Relaxed structures: In2GaAlN4

In In2GaAlN4, one Al atom in 4 was replaced by Si or Zn. All runs used one cell of 32 atoms, in which the atoms and the lattice relaxed.

Si substituting for Al in In2GaAlN4 (P3m1), 1 in 4, relaxed in PBE (Quantum ESPRESSO):
{"group": "P3m1", "cell": {"a": 6.709, "c": 11.089}, "sites": [["Al", "3d", 0.5048, 0.0096, 0.5073], ["Ga", "1c", "2/3", "1/3", 0.7373], ["Ga", "3d", 0.1646, 0.3291, 0.7378], ["In", "1a", 0, 0, 0.9919], ["In", "1c", "2/3", "1/3", 0.2578], ["In", "3d", 0.0016, 0.5008, 0.9887], ["In", "3d", 0.1669, 0.3339, 0.2624], ["N", "1a", 0, 0, 0.3496], ["N", "1a", 0, 0, 0.7934], ["N", "1c", "2/3", "1/3", 0.064], ["N", "1c", "2/3", "1/3", 0.5579], ["N", "3d", 0.0016, 0.5008, 0.7866], ["N", "3d", 0.1555, 0.311, 0.5557], ["N", "3d", 0.1668, 0.3335, 0.0687], ["N", "3d", 0.5005, 0.0011, 0.3399], ["Si", "1a", 0, 0, 0.507]]}

Zn substituting for Al in In2GaAlN4 (P3m1), 1 in 4, relaxed in PBE (Quantum ESPRESSO):
{"group": "P3m1", "cell": {"a": 6.751, "c": 11.072}, "sites": [["Al", "3d", 0.0037, 0.5019, 0.5109], ["Ga", "1c", "2/3", "1/3", 0.7355], ["Ga", "3d", 0.1673, 0.3347, 0.735], ["In", "1a", 0, 0, 0.9889], ["In", "1c", "2/3", "1/3", 0.2638], ["In", "3d", 0.1674, 0.3347, 0.2611], ["In", "3d", 0.5006, 0.0013, 0.9887], ["N", "1a", 0, 0, 0.329], ["N", "1a", 0, 0, 0.7911], ["N", "1c", "2/3", "1/3", 0.0683], ["N", "1c", "2/3", "1/3", 0.5571], ["N", "3d", 0.0006, 0.5003, 0.3383], ["N", "3d", 0.1673, 0.3345, 0.0656], ["N", "3d", 0.1761, 0.3521, 0.5599], ["N", "3d", 0.5008, 0.0017, 0.7924], ["Zn", "1a", 0, 0, 0.5104]]}
